Relaxed structures: GeBi2Te4

In GeBi2Te4, one Ge atom in 4 was replaced by Sb or Au. All runs used one cell of 28 atoms, in which the atoms and the lattice relaxed.

Sb substituting for Ge in GeBi2Te4 (R3m), 1 in 4, relaxed in rVV10:
{"group": "R3m", "cell": {"a": 8.929, "c": 42.098}, "sites": [["Bi", "3a", 0, 0, 0.4299], ["Bi", "3a", 0, 0, 0.9987], ["Bi", "9b", 0.0007, 0.5003, 0.9967], ["Bi", "9b", 0.0013, 0.5006, 0.4288], ["Ge", "9b", 0.0035, 0.5018, 0.5694], ["Sb", "3a", 0, 0, 0.5686], ["Te", "3a", 0, 0, 0.1365], ["Te", "3a", 0, 0, 0.2877], ["Te", "3a", 0, 0, 0.7114], ["Te", "3a", 0, 0, 0.8694], ["Te", "9b", 0.009, 0.5045, 0.8683], ["Te", "9b", 0.1676, 0.3352, 0.4701], ["Te", "9b", 0.1676, 0.3353, 0.0448], ["Te", "9b", 0.1688, 0.3375, 0.6213]]}

Au substituting for Ge in GeBi2Te4 (R3m), 1 in 4, relaxed in rVV10:
{"group": "R3m", "cell": {"a": 8.835, "c": 42.162}, "sites": [["Au", "3a", 0, 0, 0.5547], ["Bi", "3a", 0, 0, 0.4293], ["Bi", "3a", 0, 0, 0.995], ["Bi", "9b", 0.1671, 0.3342, 0.7637], ["Bi", "9b", 0.1674, 0.3347, 0.3306], ["Ge", "9b", 0.1681, 0.3362, 0.9022], ["Te", "3a", 0, 0, 0.1387], ["Te", "3a", 0, 0, 0.288], ["Te", "3a", 0, 0, 0.7127], ["Te", "3a", 0, 0, 0.8691], ["Te", "9b", 0.0009, 0.5005, 0.1385], ["Te", "9b", 0.0014, 0.5007, 0.7123], ["Te", "9b", 0.0051, 0.5026, 0.2869], ["Te", "9b", 0.012, 0.506, 0.87]]}
